Relaxed structures: In2O3

In In2O3, one O atom in 18 was replaced by Si or P. All runs used one cell of 30 atoms, in which the atoms and the lattice relaxed.

In2O3 (R-3c), relaxed in r2SCAN+D3(BJ):
{"group": "R-3c", "cell": {"a": 5.497, "c": 14.505}, "sites": [["In", "12c", 0, 0, 0.1428], ["O", "18e", 0, 0.2965, 0.25]]}

Si substituting for O in In2O3 (R-3c), 1 in 18, relaxed in HSE06:
30
Lattice="-2.7691 -4.7921 0.0285 2.766 -4.7841 0.1848 0.4325 -0.3136 16.1908" pbc="T T T"
In -0.026 -6.254 0.373
O -0.881 -1.599 1.139
O -0.846 -4.46 1.183
O 1.568 -3.03 1.229
In -0.063 -9.386 2.107
In -0.112 -2.998 2.722
O 0.714 -1.191 3.542
O 0.655 -7.954 3.623
O 0.957 -4.533 3.8
In -0.22 -6.181 4.592
In 2.606 -4.563 5.163
O -1.57 -3.733 6.27
O -0.405 -1.31 6.295
Si 1.035 -6.945 6.784
In 0.702 -3.583 8.418
In 0.602 -6.727 9.372
O -1.066 -3.535 10.07
O -1.345 -6.859 10.163
O 1.431 -4.969 10.212
In -2.196 -5.093 10.964
In 0.547 -3.483 11.627
O -0.292 -1.709 12.498
O -0.312 -8.42 12.642
O -0.596 -5.043 12.565
In 0.499 -6.633 13.456
In -2.291 -5.028 14.039
O -1.193 -6.594 14.995
O 1.282 -5.182 15.024
O 1.264 -8.026 15.106
In 0.431 -3.39 15.787

Si substituting for O in In2O3 (R-3c), 1 in 18, relaxed in PBEsol:
30
Lattice="-2.7838 -4.805 0.03 2.7413 -4.7736 0.28 0.7203 -0.488 15.7078" pbc="T T T"
In -0.137 -6.203 0.526
O -0.96 -4.389 1.248
O 1.456 -2.971 1.313
O 1.775 -6.322 1.45
In 2.57 -4.519 2.258
In -0.248 -2.918 2.829
O 0.612 -1.093 3.587
O 0.465 -7.862 3.762
O 0.833 -4.488 3.847
In -0.391 -6.064 4.757
In 2.363 -4.491 5.387
O -1.28 -3.978 5.974
O 0.026 -1.603 6.114
Si 1.345 -7.144 6.548
In 1.045 -3.784 8.069
In 0.899 -6.919 9.081
O -0.696 -3.776 9.576
O -1.113 -7.092 9.711
O 1.739 -5.109 9.809
In -1.899 -5.286 10.526
In 0.825 -3.659 11.268
O -0.026 -1.861 12.029
O -0.341 -5.234 12.121
O -0.039 -8.582 12.239
In 0.74 -6.789 13.118
In -2.057 -5.183 13.627
O -0.972 -6.747 14.576
O 1.488 -5.319 14.63
O 1.471 -8.155 14.739
In 0.641 -3.516 15.407

Si substituting for O in In2O3 (R-3c), 1 in 18, relaxed in r2SCAN:
30
Lattice="-2.7846 -4.8015 0.0332 2.7399 -4.769 0.2863 0.7245 -0.4997 15.8073" pbc="T T T"
In -0.135 -6.202 0.526
O -0.957 -4.389 1.248
O 1.459 -2.972 1.314
O 1.775 -6.311 1.454
In 2.574 -4.513 2.264
In -0.249 -2.913 2.83
O 0.619 -1.088 3.582
O 0.461 -7.844 3.758
O 0.823 -4.479 3.87
In -0.403 -6.058 4.782
In 2.361 -4.474 5.38
O -1.312 -3.946 5.978
O -0.032 -1.569 6.105
Si 1.316 -7.125 6.598
In 1.056 -3.797 8.163
In 0.915 -6.935 9.152
O -0.693 -3.789 9.676
O -1.088 -7.101 9.815
O 1.753 -5.13 9.901
In -1.889 -5.301 10.626
In 0.837 -3.676 11.356
O -0.017 -1.881 12.123
O -0.328 -5.246 12.219
O -0.034 -8.591 12.341
In 0.748 -6.801 13.221
In -2.048 -5.197 13.72
O -0.968 -6.758 14.676
O 1.497 -5.327 14.729
O 1.479 -8.168 14.843
In 0.648 -3.528 15.511

Si substituting for O in In2O3 (R-3c), 1 in 18, relaxed in r2SCAN+D3(BJ):
30
Lattice="-2.774 -4.7896 0.0299 2.7301 -4.7574 0.2901 0.7472 -0.5025 15.6892" pbc="T T T"
In -0.146 -6.182 0.536
O -0.969 -4.374 1.247
O 1.443 -2.963 1.314
O 1.758 -6.295 1.456
In 2.548 -4.5 2.274
In -0.258 -2.904 2.829
O 0.609 -1.083 3.581
O 0.444 -7.82 3.761
O 0.818 -4.469 3.847
In -0.403 -6.031 4.784
In 2.348 -4.462 5.385
O -1.261 -3.956 5.932
O 0.052 -1.598 6.097
Si 1.366 -7.117 6.542
In 1.076 -3.79 8.076
In 0.933 -6.919 9.071
O -0.661 -3.79 9.568
O -1.073 -7.09 9.707
O 1.769 -5.115 9.807
In -1.86 -5.291 10.521
In 0.853 -3.669 11.261
O 0.001 -1.877 12.015
O -0.308 -5.238 12.111
O -0.01 -8.57 12.232
In 0.763 -6.786 13.119
In -2.023 -5.184 13.612
O -0.949 -6.743 14.562
O 1.507 -5.315 14.619
O 1.491 -8.148 14.731
In 0.66 -3.52 15.4

P substituting for O in In2O3 (R-3c), 1 in 18, spin-polarized, relaxed in HSE06:
{"group": "C2", "cell": {"a": 9.615, "b": 5.557, "c": 15.014, "beta": 93.29}, "sites": [["In", "4c", 0.009, 0.6694, 0.1035], ["In", "4c", 0.0385, 0.6675, 0.3785], ["In", "4c", 0.1434, 0.1678, 0.7362], ["In", "4c", 0.1618, 0.1693, 0.9434], ["In", "4c", 0.1857, 0.1692, 0.2162], ["In", "4c", 0.2041, 0.1535, 0.4233], ["O", "2a", 0, 0.9669, 0], ["O", "4c", 0.0045, 0.3186, 0.8392], ["O", "4c", 0.0445, 0.0102, 0.3173], ["O", "4c", 0.1482, 0.5205, 0.0001], ["O", "4c", 0.1534, 0.8717, 0.841], ["O", "4c", 0.1565, 0.523, 0.6787], ["O", "4c", 0.1642, 0.8252, 0.4831], ["O", "4c", 0.1974, 0.4607, 0.3206], ["O", "4c", 0.1995, 0.8172, 0.1604], ["P", "2b", 0, 0.346, 0.5]]}

P substituting for O in In2O3 (R-3c), 1 in 18, spin-polarized, relaxed in PBEsol:
{"group": "C2", "cell": {"a": 9.671, "b": 5.544, "c": 14.952, "beta": 92.58}, "sites": [["In", "4c", 0.0075, 0.337, 0.6043], ["In", "4c", 0.0294, 0.3352, 0.8788], ["In", "4c", 0.1478, 0.8336, 0.2348], ["In", "4c", 0.1632, 0.8364, 0.4437], ["In", "4c", 0.1812, 0.8372, 0.7162], ["In", "4c", 0.2013, 0.8155, 0.9254], ["O", "2b", 0, 0.6337, 0.5], ["O", "4c", 0.0082, 0.9851, 0.3381], ["O", "4c", 0.0405, 0.6781, 0.8191], ["O", "4c", 0.1474, 0.1886, 0.5001], ["O", "4c", 0.15, 0.4883, 0.9908], ["O", "4c", 0.156, 0.54, 0.3402], ["O", "4c", 0.1638, 0.1905, 0.1787], ["O", "4c", 0.1919, 0.1282, 0.8225], ["O", "4c", 0.1971, 0.4836, 0.6607], ["P", "2a", 0, 0.0116, 0]]}

P substituting for O in In2O3 (R-3c), 1 in 18, spin-polarized, relaxed in r2SCAN:
{"group": "C2", "cell": {"a": 9.643, "b": 5.572, "c": 14.988, "beta": 93.12}, "sites": [["In", "4c", 0.0085, 0.6696, 0.1039], ["In", "4c", 0.0357, 0.6684, 0.3794], ["In", "4c", 0.1449, 0.1674, 0.7357], ["In", "4c", 0.1621, 0.1695, 0.9436], ["In", "4c", 0.1845, 0.1694, 0.216], ["In", "4c", 0.2025, 0.1526, 0.4236], ["O", "2a", 0, 0.9665, 0], ["O", "4c", 0.0057, 0.3183, 0.839], ["O", "4c", 0.0434, 0.0097, 0.3176], ["O", "4c", 0.1478, 0.521, 0.0001], ["O", "4c", 0.1543, 0.8724, 0.8408], ["O", "4c", 0.1583, 0.523, 0.6786], ["O", "4c", 0.1611, 0.8254, 0.4854], ["O", "4c", 0.1953, 0.4608, 0.3211], ["O", "4c", 0.199, 0.8171, 0.1604], ["P", "2b", 0, 0.3443, 0.5]]}

P substituting for O in In2O3 (R-3c), 1 in 18, spin-polarized, relaxed in r2SCAN+D3(BJ):
{"group": "C2", "cell": {"a": 9.624, "b": 5.56, "c": 14.908, "beta": 93.01}, "sites": [["In", "4c", 0.0082, 0.6698, 0.1043], ["In", "4c", 0.0341, 0.669, 0.3802], ["In", "4c", 0.1458, 0.1672, 0.7352], ["In", "4c", 0.1623, 0.1698, 0.9438], ["In", "4c", 0.1837, 0.1697, 0.216], ["In", "4c", 0.2016, 0.1518, 0.424], ["O", "2a", 0, 0.9666, 0], ["O", "4c", 0.0064, 0.3184, 0.8388], ["O", "4c", 0.0427, 0.0092, 0.3177], ["O", "4c", 0.1477, 0.5213, 0.0001], ["O", "4c", 0.1548, 0.8726, 0.8406], ["O", "4c", 0.159, 0.8254, 0.4871], ["O", "4c", 0.1592, 0.5228, 0.6782], ["O", "4c", 0.1941, 0.4612, 0.3214], ["O", "4c", 0.1986, 0.8174, 0.1605], ["P", "2b", 0, 0.3425, 0.5]]}
